Relaxed structures from a DFT study of Mg on Be's site in BeO (P63mc)

They can include metastable forms, forms that only their symmetry keeps from distorting, and reference structures, such as a clean host or a free molecule. Many lattices were held, and may come from another functional.

A supercell with the defect (35 Be, 1 Mg and 36 O atoms, charge -2), relaxed in r2SCAN:
72
Lattice="8.0785 0 0 4.0393 6.9962 0 0 0 8.7474" pbc="T T T"
Be 2.769 1.551 0.009
Be 5.315 1.551 0.008
Be 5.433 6.189 0.014
Be 10.729 6.189 0.014
O 6.736 3.879 1.639
O 9.427 3.879 1.64
O 8.081 6.22 1.639
O 2.71 1.561 1.688
O 5.373 1.561 1.688
O 4.042 3.87 1.673
O 5.397 6.209 1.68
O 10.765 6.209 1.68
O 8.081 1.546 1.799
Be 1.362 0.777 2.234
Be 4.039 0.782 2.217
Be 6.715 0.777 2.234
Be 2.696 3.108 2.208
Be 5.381 3.108 2.208
Be 8.078 3.117 2.2
Be 4.039 5.431 2.195
Be 6.741 5.437 2.181
Be 9.415 5.437 2.181
O 4.038 0.771 3.844
O 2.685 3.119 3.837
O 5.392 3.119 3.837
O 8.078 3.157 3.812
O 4.038 5.441 3.826
O 6.747 5.441 3.806
O 9.408 5.441 3.806
O 1.356 0.775 3.852
O 6.72 0.775 3.852
Be 2.69 1.553 4.437
Be 5.392 1.553 4.437
Be 8.081 1.59 4.355
Be 4.041 3.894 4.439
Be 6.728 3.896 4.375
Be 9.433 3.896 4.375
Be 5.4 6.206 4.368
Be 8.081 6.222 4.383
Be 10.762 6.206 4.369
O 8.081 1.728 5.915
O 5.479 6.154 5.941
O 10.684 6.155 5.941
O 2.722 1.574 6.015
O 5.36 1.575 6.014
O 4.042 3.84 6.02
O 6.725 3.91 6
O 9.437 3.911 6
O 8.081 6.214 6.023
Be 4.039 0.818 6.541
Be 2.722 3.097 6.53
Be 5.355 3.097 6.53
Be 8.078 3.181 6.499
Be 6.736 5.442 6.537
Be 9.42 5.443 6.537
Be 1.031 0.582 6.678
Be 7.049 0.582 6.679
Be 4.039 5.902 6.734
O 8.078 3.249 8.143
O 4.039 0.782 8.221
O 2.692 3.105 8.225
O 5.385 3.105 8.225
O 6.74 5.419 8.21
O 9.416 5.419 8.21
O 1.625 0.679 8.261
O 6.453 0.679 8.261
O 4.038 5.395 8.327
Mg 8.081 1.439 8.643
Be 4.042 3.868 8.744
Be 6.731 3.895 8.718
Be 9.431 3.895 8.718
Be 8.081 6.225 8.718

A supercell with the defect (95 Be, 1 Mg and 96 O atoms, charge -2), relaxed in r2SCAN:
192
Lattice="10.7714 0 0 5.3857 9.3283 0 0 0 13.1211" pbc="T T T"
Be 2.795 1.55 0.005
Be 7.977 1.55 0.005
Be 5.386 6.194 0
Be 6.788 8.514 0.011
Be 14.755 8.514 0.012
O 2.716 1.562 1.69
O 5.386 1.558 1.67
O 8.055 1.562 1.69
O 4.04 3.885 1.661
O 6.731 3.885 1.661
O 9.427 3.881 1.657
O 12.116 3.881 1.657
O 5.386 6.197 1.682
O 8.08 6.211 1.664
O 10.771 6.215 1.653
O 13.463 6.211 1.664
O 6.744 8.54 1.691
O 9.427 8.549 1.659
O 12.115 8.549 1.659
O 14.799 8.54 1.691
O 10.771 1.543 1.807
Be 1.364 0.772 2.223
Be 4.046 0.778 2.197
Be 6.726 0.778 2.197
Be 9.408 0.772 2.223
Be 2.697 3.108 2.189
Be 5.386 3.11 2.188
Be 8.076 3.108 2.189
Be 10.772 3.104 2.213
Be 4.041 5.435 2.191
Be 6.732 5.435 2.191
Be 9.426 5.435 2.181
Be 12.118 5.435 2.181
Be 5.386 7.765 2.185
Be 8.084 7.768 2.194
Be 10.772 7.772 2.179
Be 13.459 7.768 2.194
O 2.694 3.112 3.848
O 5.386 3.11 3.846
O 8.078 3.112 3.848
O 4.038 5.439 3.847
O 6.735 5.439 3.847
O 9.427 5.442 3.837
O 12.117 5.442 3.837
O 8.086 7.769 3.848
O 10.772 7.771 3.837
O 13.458 7.769 3.848
O 1.362 0.771 3.874
O 4.046 0.775 3.851
O 6.727 0.775 3.851
O 9.41 0.771 3.874
O 10.772 3.123 3.864
O 5.386 7.771 3.85
Be 2.699 1.555 4.388
Be 5.386 1.555 4.384
Be 8.073 1.555 4.388
Be 10.771 1.552 4.378
Be 4.04 3.887 4.382
Be 6.732 3.887 4.382
Be 9.422 3.89 4.38
Be 12.121 3.89 4.38
Be 5.386 6.218 4.379
Be 8.08 6.216 4.375
Be 10.771 6.218 4.37
Be 13.463 6.216 4.375
Be 6.734 8.546 4.386
Be 9.428 8.549 4.378
Be 12.115 8.549 4.378
Be 14.808 8.546 4.386
O 2.698 1.559 6.028
O 5.386 1.558 6.028
O 8.073 1.559 6.028
O 10.771 1.559 6.022
O 4.042 3.888 6.025
O 6.729 3.888 6.025
O 9.418 3.895 6.017
O 12.125 3.895 6.017
O 5.386 6.216 6.022
O 8.079 6.217 6.017
O 10.771 6.222 6.017
O 13.464 6.217 6.017
O 6.734 8.547 6.025
O 14.808 8.547 6.025
O 9.429 8.552 6.019
O 12.114 8.552 6.019
Be 10.772 3.122 6.549
Be 1.348 0.78 6.572
Be 4.04 0.78 6.574
Be 6.733 0.78 6.574
Be 9.424 0.78 6.572
Be 2.696 3.112 6.571
Be 5.386 3.112 6.573
Be 8.077 3.111 6.571
Be 4.042 5.444 6.571
Be 6.731 5.444 6.571
Be 9.424 5.446 6.561
Be 12.12 5.446 6.561
Be 5.386 7.77 6.574
Be 8.084 7.773 6.559
Be 10.772 7.777 6.565
Be 13.46 7.773 6.559
O 1.348 0.782 8.194
O 4.044 0.774 8.203
O 6.729 0.774 8.203
O 9.425 0.782 8.195
O 2.693 3.12 8.198
O 5.386 3.113 8.21
O 8.08 3.12 8.198
O 10.772 3.15 8.163
O 4.034 5.444 8.202
O 6.739 5.444 8.202
O 9.428 5.455 8.196
O 12.116 5.455 8.196
O 5.386 7.771 8.194
O 8.098 7.767 8.181
O 10.772 7.775 8.204
O 13.446 7.767 8.181
Be 10.772 1.594 8.73
Be 9.42 3.898 8.737
Be 12.123 3.898 8.737
Be 8.076 6.223 8.747
Be 10.771 6.225 8.747
Be 13.467 6.223 8.748
Be 6.743 8.542 8.74
Be 14.8 8.541 8.74
Be 2.684 1.554 8.79
Be 5.386 1.554 8.76
Be 8.087 1.554 8.79
Be 4.036 3.891 8.761
Be 6.735 3.891 8.761
Be 5.386 6.229 8.8
Be 9.424 8.555 8.751
Be 12.119 8.555 8.751
O 10.772 1.738 10.292
O 6.831 8.48 10.318
O 14.713 8.48 10.318
O 2.752 1.591 10.373
O 5.386 1.558 10.39
O 8.02 1.591 10.373
O 4.039 3.887 10.398
O 6.733 3.887 10.398
O 9.403 3.931 10.371
O 12.14 3.931 10.371
O 5.386 6.14 10.382
O 8.088 6.208 10.388
O 10.771 6.225 10.395
O 13.454 6.208 10.388
O 9.443 8.548 10.395
O 12.1 8.548 10.395
Be 4.018 0.797 10.921
Be 6.754 0.797 10.921
Be 2.694 3.082 10.913
Be 5.386 3.111 10.919
Be 8.079 3.082 10.913
Be 10.772 3.192 10.875
Be 4.068 5.457 10.918
Be 6.704 5.457 10.918
Be 9.413 5.45 10.924
Be 12.131 5.45 10.924
Be 8.094 7.761 10.915
Be 10.772 7.784 10.929
Be 13.45 7.76 10.915
Be 1.028 0.573 11.058
Be 9.744 0.573 11.059
Be 5.386 8.233 11.115
O 10.772 3.269 12.521
O 1.651 0.675 12.627
O 9.122 0.675 12.627
O 4.107 0.775 12.593
O 6.666 0.775 12.593
O 2.7 3.114 12.594
O 5.386 3.115 12.592
O 8.073 3.114 12.594
O 4.036 5.43 12.596
O 6.736 5.43 12.596
O 9.417 5.457 12.588
O 12.127 5.457 12.588
O 8.111 7.725 12.59
O 13.433 7.725 12.59
O 10.772 7.765 12.589
O 5.386 7.719 12.703
Mg 10.772 1.438 13.01
Be 5.386 1.556 13.116
Be 4.038 3.89 13.109
Be 6.734 3.89 13.109
Be 9.421 3.91 13.098
Be 12.122 3.91 13.098
Be 8.078 6.207 13.114
Be 10.771 6.218 13.108
Be 13.465 6.206 13.114
Be 9.431 8.55 13.106
Be 12.111 8.55 13.106

A supercell with the defect (35 Be, 1 Mg and 36 O atoms, charge -2), relaxed in HSE06 with r2SCAN's correction to the forces for the k-mesh:
72
Lattice="8.0527 0 0 4.0263 6.9738 0 0 0 8.7199" pbc="T T T"
Be 2.762 1.549 0.011
Be 5.296 1.549 0.011
Be 5.414 6.169 0.011
Be 10.696 6.169 0.011
O 6.714 3.866 1.635
O 9.397 3.867 1.635
O 8.055 6.2 1.633
O 2.701 1.556 1.682
O 5.357 1.556 1.681
O 4.029 3.857 1.667
O 5.38 6.19 1.674
O 10.731 6.191 1.673
O 8.055 1.542 1.796
Be 1.358 0.774 2.227
Be 4.026 0.779 2.209
Be 6.694 0.774 2.227
Be 2.687 3.099 2.2
Be 5.364 3.099 2.2
Be 8.052 3.108 2.195
Be 4.026 5.414 2.186
Be 6.719 5.42 2.173
Be 9.385 5.42 2.173
O 1.352 0.772 3.84
O 4.025 0.769 3.832
O 6.698 0.773 3.84
O 2.676 3.108 3.825
O 5.374 3.109 3.824
O 8.052 3.146 3.803
O 4.025 5.423 3.813
O 6.725 5.424 3.794
O 9.378 5.424 3.794
Be 8.054 1.584 4.341
Be 2.683 1.549 4.421
Be 5.374 1.549 4.421
Be 4.028 3.88 4.423
Be 6.706 3.883 4.362
Be 9.403 3.883 4.362
Be 5.382 6.185 4.354
Be 8.055 6.202 4.37
Be 10.728 6.186 4.354
O 8.054 1.718 5.9
O 5.458 6.134 5.923
O 10.653 6.136 5.923
O 2.712 1.567 5.996
O 5.343 1.568 5.995
O 4.028 3.827 6.001
O 6.703 3.897 5.982
O 9.407 3.897 5.982
O 8.055 6.194 6.004
Be 4.026 0.814 6.522
Be 2.713 3.086 6.511
Be 5.338 3.087 6.51
Be 8.052 3.171 6.48
Be 6.715 5.424 6.519
Be 9.39 5.425 6.519
Be 1.033 0.582 6.657
Be 7.023 0.581 6.658
Be 4.027 5.886 6.716
O 8.052 3.242 8.117
O 1.624 0.676 8.231
O 6.429 0.677 8.23
O 4.026 0.779 8.194
O 2.683 3.095 8.199
O 5.368 3.095 8.199
O 6.719 5.402 8.184
O 9.385 5.402 8.184
O 4.026 5.377 8.301
Mg 8.056 1.432 8.614
Be 4.028 3.853 8.718
Be 6.709 3.883 8.692
Be 9.401 3.883 8.692
Be 8.055 6.205 8.691

A supercell with the defect (35 Be, 1 Mg and 36 O atoms, charge -2), relaxed in PBEsol with r2SCAN's correction to the forces for the k-mesh:
72
Lattice="8.0834 0 0 4.0417 7.0004 0 0 0 8.7516" pbc="T T T"
Be 2.775 1.558 0.017
Be 5.313 1.559 0.017
Be 4.044 3.864 0.002
Be 5.43 6.193 0.006
Be 10.742 6.194 0.005
O 6.739 3.881 1.64
O 9.434 3.881 1.64
O 8.086 6.225 1.639
O 2.713 1.563 1.689
O 5.376 1.563 1.689
O 4.044 3.87 1.674
O 5.4 6.213 1.677
O 10.772 6.214 1.677
O 8.086 1.548 1.8
Be 1.363 0.776 2.23
Be 4.041 0.781 2.219
Be 6.718 0.776 2.23
Be 2.697 3.111 2.211
Be 5.385 3.112 2.211
Be 8.083 3.121 2.2
Be 4.041 5.435 2.191
Be 6.745 5.441 2.179
Be 9.421 5.441 2.179
O 4.041 0.773 3.849
O 2.687 3.12 3.842
O 5.394 3.12 3.841
O 8.082 3.16 3.815
O 4.041 5.443 3.825
O 6.752 5.445 3.807
O 9.413 5.445 3.807
O 1.358 0.775 3.851
O 6.723 0.775 3.851
Be 8.086 1.59 4.349
Be 2.692 1.554 4.438
Be 5.396 1.554 4.438
Be 4.044 3.896 4.441
Be 6.732 3.898 4.379
Be 9.439 3.898 4.379
Be 5.402 6.208 4.366
Be 8.086 6.225 4.388
Be 10.769 6.209 4.366
O 8.086 1.724 5.916
O 5.478 6.157 5.943
O 10.694 6.159 5.943
O 2.716 1.569 6.023
O 5.372 1.57 6.023
O 4.044 3.847 6.029
O 6.728 3.911 6.006
O 9.445 3.912 6.006
O 8.086 6.219 6.028
Be 2.721 3.099 6.539
Be 5.361 3.099 6.539
Be 8.083 3.183 6.505
Be 6.74 5.445 6.545
Be 9.426 5.446 6.545
Be 4.041 0.816 6.55
Be 1.047 0.591 6.676
Be 7.037 0.59 6.677
Be 4.041 5.899 6.736
O 8.083 3.255 8.147
O 4.041 0.783 8.225
O 2.694 3.107 8.23
O 5.388 3.107 8.23
O 6.744 5.422 8.213
O 9.421 5.423 8.213
O 1.635 0.681 8.262
O 6.447 0.682 8.261
O 4.041 5.391 8.331
Mg 8.086 1.434 8.641
Be 6.734 3.897 8.725
Be 9.437 3.897 8.725
Be 8.086 6.23 8.723
